Relaxed structures: CaF2

One point defect at a time was put into CaF2: F vacancy; Ca vacancy; Ca interstitial. The perfect cell has 24 atoms. Its lattice was held, and the atoms relaxed.

A neutral F vacancy in CaF2 (Fm-3m), 24-atom cell, spin-polarized, relaxed in LDA (Quantum ESPRESSO):
{"group": "F-43m", "cell": {"a": 10.651}, "sites": [["Ca", "16e", 0.1241, 0.1241, 0.6241], ["Ca", "16e", 0.1247, 0.1247, 0.1247], ["F", "4a", 0, 0, 0], ["F", "4b", 0, 0, 0.5], ["F", "4c", 0.25, 0.25, 0.25], ["F", "24f", 0, 0, 0.2502], ["F", "24g", 0.0016, 0.25, 0.75]]}

A neutral Ca vacancy in CaF2 (Fm-3m), 24-atom cell, spin-polarized, relaxed in LDA (Quantum ESPRESSO):
{"group": "Fm-3m", "cell": {"a": 10.651}, "sites": [["Ca", "4b", 0, 0, 0.5], ["Ca", "24d", 0, 0.25, 0.25], ["F", "32f", 0.1236, 0.1236, 0.3764], ["F", "32f", 0.1321, 0.1321, 0.1321]]}

A neutral Ca interstitial in CaF2 (Fm-3m), 24-atom cell, relaxed in LDA (Quantum ESPRESSO):
{"group": "Fm-3m", "cell": {"a": 10.651}, "sites": [["Ca", "4b", 0, 0, 0.5], ["Ca", "8c", 0.25, 0.25, 0.25], ["Ca", "24e", 0, 0, 0.2238], ["F", "32f", 0.1216, 0.1216, 0.3784], ["F", "32f", 0.1332, 0.1332, 0.1332]]}
